Tetragonal MnTlSn from first principles

This crystal was derived from MnAlSi (I4mm) by replacing Si by Sn, then replacing Al by Tl.

How was it computed?
We optimised the atoms and lattice with plane-wave PBEsol in our DFT code, keeping the symmetry. We then ran r2SCAN+SOC (VASP) on the result. For comparison we relaxed it with the hybrid HSE06 (our DFT code).

Computing times, on virtual CPUs of a shared AMD EPYC server
Method | k-points | One run
PBEsol (our DFT code) | 11×11×11 | 57 s on 1 CPU
r2SCAN (our DFT code) | 11×11×11 | 49 s on 1 CPU
TASK (VASP) | 11×11×11 | not given
r2SCAN+SOC (VASP) | 11×11×11 | not given
sX-LDA (VASP) | 6×6×6 | not given
HSE06 (our DFT code) | 10×10×10 | 57 s on 12 CPUs
HSE06 (VASP) | 6×6×6 | not given
PBEsol+DMFT (w2dynamics) | 14×14×14 | not given
One run is the wall time to compute the 3-atom cell from scratch, at fixed geometry with those k-points, plus any analysis of its bands, orbitals and charges, which differs between methods. DMFT's k-points and times are for primitive cells, which can have fewer atoms, and one run covers its bands and all the iterations of its loop.

The cell's proportions changed by 42% as it relaxed. A machine-learned potential finds that this structure, once disturbed, distorts and gains at least 81 meV per atom. The formation energy's elemental references include antiferromagnetic fcc Mn. HSE06 tends to make a metal's bands too wide and its moments too large, so a GGA is often nearer to measurement. The density of states is a broadened average over interpolated bands, and can be 20% or more from the value at the Fermi level itself. Bulk MnTlSn was computed with parallel spins. At its relaxed geometry under PBEsol, the lower of two antiparallel starts ends within 15 meV per magnetic atom, so the true order is left open.

What does the calculation predict?
Property | PBEsol | HSE06 | r2SCAN+SOC
Formation energy (eV/atom) | 0.344 | 0.160 | n/a
Spin moment per atom (μB) | 1.21 | 1.46 | 1.31
Volume per atom (Å³) | 21.63 | 24.68 | n/a
Density of states at E_F (states/eV per atom) | 0.71 | 0.48 | 0.58
Highest phonon at Γ (cm⁻¹) | 147 | 136 | n/a

It has no band gap in PBEsol. It has none in HSE06 either. Dynamical mean-field theory (PBEsol+DMFT in w2dynamics; U = 6 eV and J = 0.76 eV on Mn d) describes the paramagnet at 600 K. Such results depend on U and J. The paramagnet is a metal whose carriers scatter strongly off the large moments of Mn, so no mass enhancement is given. It has unscreened d moments of up to 3.5 μB.

What is known of its stability?
At 0 K, PBEsol finds almost no stiffness against one strain. In PBEsol it is unstable against its elements.

Where are the atoms?
The crystal is tetragonal (I4mm). Its primitive cell in extended XYZ format, in Å:
3
Lattice="0 -3.2408 0 -3.2408 0 0 1.6204 -1.6204 -6.1782" pbc="T T T"
Tl -1.62 -1.62 -1.945
Sn 0 -3.241 -4.561
Mn 0 -3.241 -0.063